BaRhAsO6 (P312)

This crystal was derived from BaRhSbO6 (P312) by replacing Sb by As.

Structure relaxed by HSE06 in our DFT code. Also run on that structure: LDA+SOC (VASP). Relaxed separately: r2SCAN (our DFT code).

Computing times, on virtual CPUs of a shared AMD EPYC server
Method | k-points | One run
HSE06 (our DFT code) | 5×5×4 | 84 s on 2 CPUs
r2SCAN (our DFT code) | 5×5×4 | 52 s on 1 CPU
LDA+SOC (VASP) | 5×5×4 | not given
HISS (our DFT code) | 3×3×3 | 72 s on 1 CPU
PBEsol+DMFT (w2dynamics) | 8×8×6 | not given
One run is the wall time to compute the 9-atom cell from scratch, at fixed geometry with those k-points, plus any analysis of its bands, orbitals and charges, which differs between methods. Semilocal runs correct the energies, forces and stresses of HISS (our DFT code) for a coarse k-mesh, and a single run's time leaves them out. DMFT's k-points and times are for primitive cells, which can have fewer atoms, and one run covers its bands and all the iterations of its loop.

Bulk BaRhAsO6 was computed with parallel spins. At its relaxed geometry under PBEsol, the lower of two antiparallel starts ends within 15 meV per magnetic atom, so the true order is left open.

The crystal is trigonal (P312). Its primitive cell in POSCAR format:
BaRhAsO6
1.0
5.0458 0 0
-2.5229 4.3698 0
0 0 5.769
O Rh As Ba
6 1 1 1
Direct
0.9851 0.3834 0.3164
0.6166 0.6017 0.3164
0.3983 0.0149 0.3164
0.6166 0.0149 0.6836
0.3983 0.3834 0.6836
0.9851 0.6017 0.6836
0.3333 0.6667 0.5
0.6667 0.3333 0.5
0 0 0

Ba has 6 O at 2.69 Å; As has 6 O at 1.83 Å; Rh has 6 O at 1.93 Å.

At 0 K, HSE06 finds no imaginary vibration at the zone centre.

Property | Method and value
Band gap (eV) | HSE06 gives 1.58, r2SCAN gives 0.32, LDA+SOC gives 0.00
Formation energy (eV/atom) | HSE06 gives −1.477, r2SCAN gives −1.619
Spin moment per atom (μB) | HSE06 gives 0.22, r2SCAN gives 0.22, LDA+SOC gives 0.00
Volume per atom (Å³) | HSE06 gives 14.13, r2SCAN gives 14.28
Harmonic-mean electron mass (m_e) | r2SCAN gives 2.615

The hybrid HISS in our DFT code disagrees on the band gap, giving 2.41 eV. mBJ in the program VASP has no result, as it failed a test of convergence. Dynamical mean-field theory (PBEsol+DMFT in w2dynamics; U = 4.5 eV and J = 0.67 eV on Rh d; a static U of 2 eV on As p and 8 eV on O p) describes the paramagnet at 600 K. Such results depend on U and J, and a gap is typically 0.6 eV off. The paramagnet is an insulator, whose states are 53% Rh d just below the gap and 60% just above. It has a gap of about 0.4 eV and unscreened d moments of up to 1.3 μB.